Relaxed structures: BeHF

Biaxial strain was applied to BeHF in the (100) plane. Positive strain is tensile. Indices refer to the conventional cell of the ordered crystal (I212121). The atoms and the rest of the lattice relaxed, so that the only stress is the imposed one.

BeHF (I212121), relaxed in r2SCAN (our DFT code) (doubtful: two programs disagree under PBEsol):
{"group": "I2_12_12_1", "cell": {"a": 4.059, "b": 4.51, "c": 6.799}, "sites": [["Be", "4c", 0, 0.25, 0.6197], ["F", "4a", 0.1438, 0, 0.75], ["H", "4b", 0.25, 0.3853, 0.5]]}

BeHF (I212121), relaxed in rVV10 (VASP):
{"group": "I2_12_12_1", "cell": {"a": 4.018, "b": 4.512, "c": 6.834}, "sites": [["Be", "4c", 0, 0.25, 0.6186], ["F", "4a", 0.1526, 0, 0.75], ["H", "4b", 0.25, 0.3897, 0.5]]}

BeHF (I212121), relaxed in MS1 (VASP):
{"group": "I2_12_12_1", "cell": {"a": 4.131, "b": 4.626, "c": 6.789}, "sites": [["Be", "4c", 0, 0.25, 0.6195], ["F", "4a", 0.1295, 0, 0.75], ["H", "4b", 0.25, 0.3731, 0.5]]}

BeHF (I212121), relaxed in r2SCAN+D3(BJ) (our DFT code):
{"group": "I2_12_12_1", "cell": {"a": 3.967, "b": 4.425, "c": 6.796}, "sites": [["Be", "4c", 0, 0.25, 0.6194], ["F", "4a", 0.1555, 0, 0.75], ["H", "4b", 0.25, 0.3953, 0.5]]}

BeHF (I212121), -1% biaxial strain in the (100) plane, relaxed in r2SCAN (our DFT code):
{"group": "I2_12_12_1", "cell": {"a": 4.058, "b": 4.465, "c": 6.731}, "sites": [["Be", "4c", 0, 0.25, 0.6188], ["F", "4a", 0.1487, 0, 0.75], ["H", "4b", 0.25, 0.3902, 0.5]]}

BeHF (I212121), -1% biaxial strain in the (100) plane, relaxed in PBEsol (our DFT code):
{"group": "I2_12_12_1", "cell": {"a": 4.079, "b": 4.516, "c": 6.718}, "sites": [["Be", "4c", 0, 0.25, 0.6192], ["F", "4a", 0.1463, 0, 0.75], ["H", "4b", 0.25, 0.3905, 0.5]]}

BeHF (I212121), -1% biaxial strain in the (100) plane, relaxed in rVV10 (VASP):
{"group": "I2_12_12_1", "cell": {"a": 4.024, "b": 4.467, "c": 6.766}, "sites": [["Be", "4c", 0, 0.25, 0.6176], ["F", "4a", 0.157, 0, 0.75], ["H", "4b", 0.25, 0.3941, 0.5]]}

BeHF (I212121), -1% biaxial strain in the (100) plane, relaxed in MS1 (VASP):
{"group": "I2_12_12_1", "cell": {"a": 4.125, "b": 4.58, "c": 6.721}, "sites": [["Be", "4c", 0, 0.25, 0.6186], ["F", "4a", 0.1353, 0, 0.75], ["H", "4b", 0.25, 0.3785, 0.5]]}

BeHF (I212121), -2% biaxial strain in the (100) plane, relaxed in r2SCAN (our DFT code):
{"group": "I2_12_12_1", "cell": {"a": 4.06, "b": 4.42, "c": 6.663}, "sites": [["Be", "4c", 0, 0.25, 0.6178], ["F", "4a", 0.1532, 0, 0.75], ["H", "4b", 0.25, 0.395, 0.5]]}

BeHF (I212121), -2% biaxial strain in the (100) plane, relaxed in PBEsol (our DFT code):
{"group": "I2_12_12_1", "cell": {"a": 4.078, "b": 4.471, "c": 6.651}, "sites": [["Be", "4c", 0, 0.25, 0.6182], ["F", "4a", 0.1512, 0, 0.75], ["H", "4b", 0.25, 0.3956, 0.5]]}

BeHF (I212121), -2% biaxial strain in the (100) plane, relaxed in rVV10 (VASP):
{"group": "I2_12_12_1", "cell": {"a": 4.032, "b": 4.422, "c": 6.697}, "sites": [["Be", "4c", 0, 0.25, 0.6166], ["F", "4a", 0.161, 0, 0.75], ["H", "4b", 0.25, 0.3985, 0.5]]}

BeHF (I212121), -2% biaxial strain in the (100) plane, relaxed in MS1 (VASP):
{"group": "I2_12_12_1", "cell": {"a": 4.123, "b": 4.533, "c": 6.654}, "sites": [["Be", "4c", 0, 0.25, 0.6176], ["F", "4a", 0.1405, 0, 0.75], ["H", "4b", 0.25, 0.3838, 0.5]]}

BeHF (I212121), -3% biaxial strain in the (100) plane, relaxed in r2SCAN (our DFT code) (doubtful: two programs disagree under PBEsol):
{"group": "I2_12_12_1", "cell": {"a": 4.066, "b": 4.375, "c": 6.595}, "sites": [["Be", "4c", 0, 0.25, 0.6168], ["F", "4a", 0.1574, 0, 0.75], ["H", "4b", 0.25, 0.3996, 0.5]]}

BeHF (I212121), -3% biaxial strain in the (100) plane, relaxed in PBEsol (our DFT code) (doubtful: two programs disagree under PBEsol):
{"group": "I2_12_12_1", "cell": {"a": 4.08, "b": 4.425, "c": 6.583}, "sites": [["Be", "4c", 0, 0.25, 0.6172], ["F", "4a", 0.1558, 0, 0.75], ["H", "4b", 0.25, 0.4006, 0.5]]}

BeHF (I212121), -3% biaxial strain in the (100) plane, relaxed in rVV10 (VASP):
{"group": "I2_12_12_1", "cell": {"a": 4.043, "b": 4.376, "c": 6.629}, "sites": [["Be", "4c", 0, 0.25, 0.6155], ["F", "4a", 0.1646, 0, 0.75], ["H", "4b", 0.25, 0.4029, 0.5]]}

BeHF (I212121), -3% biaxial strain in the (100) plane, relaxed in MS1 (VASP):
{"group": "I2_12_12_1", "cell": {"a": 4.124, "b": 4.487, "c": 6.586}, "sites": [["Be", "4c", 0, 0.25, 0.6165], ["F", "4a", 0.1454, 0, 0.75], ["H", "4b", 0.25, 0.3889, 0.5]]}

BeHF (I212121), -3% biaxial strain in the (100) plane, relaxed in r2SCAN+D3(BJ) (our DFT code):
{"group": "I2_12_12_1", "cell": {"a": 3.99, "b": 4.293, "c": 6.593}, "sites": [["Be", "4c", 0, 0.25, 0.6164], ["F", "4a", 0.1671, 0, 0.75], ["H", "4b", 0.25, 0.4084, 0.5]]}

BeHF (I212121), -3% biaxial strain in the (100) plane, other dimensions held, relaxed in r2SCAN (our DFT code):
{"group": "I2_12_12_1", "cell": {"a": 4.058, "b": 4.375, "c": 6.595}, "sites": [["Be", "4c", 0, 0.25, 0.6168], ["F", "4a", 0.1578, 0, 0.75], ["H", "4b", 0.25, 0.4, 0.5]]}

BeHF (I212121), -3% biaxial strain in the (100) plane, other dimensions held, relaxed in PBEsol (our DFT code):
{"group": "I2_12_12_1", "cell": {"a": 4.084, "b": 4.425, "c": 6.583}, "sites": [["Be", "4c", 0, 0.25, 0.6171], ["F", "4a", 0.1555, 0, 0.75], ["H", "4b", 0.25, 0.4004, 0.5]]}

BeHF (I212121), -3% biaxial strain in the (100) plane, other dimensions held, relaxed in rVV10 (VASP):
{"group": "I2_12_12_1", "cell": {"a": 4.018, "b": 4.376, "c": 6.629}, "sites": [["Be", "4c", 0, 0.25, 0.6157], ["F", "4a", 0.1662, 0, 0.75], ["H", "4b", 0.25, 0.4038, 0.5]]}

BeHF (I212121), -3% biaxial strain in the (100) plane, other dimensions held, relaxed in MS1 (VASP):
{"group": "I2_12_12_1", "cell": {"a": 4.131, "b": 4.487, "c": 6.586}, "sites": [["Be", "4c", 0, 0.25, 0.6165], ["F", "4a", 0.1449, 0, 0.75], ["H", "4b", 0.25, 0.3886, 0.5]]}
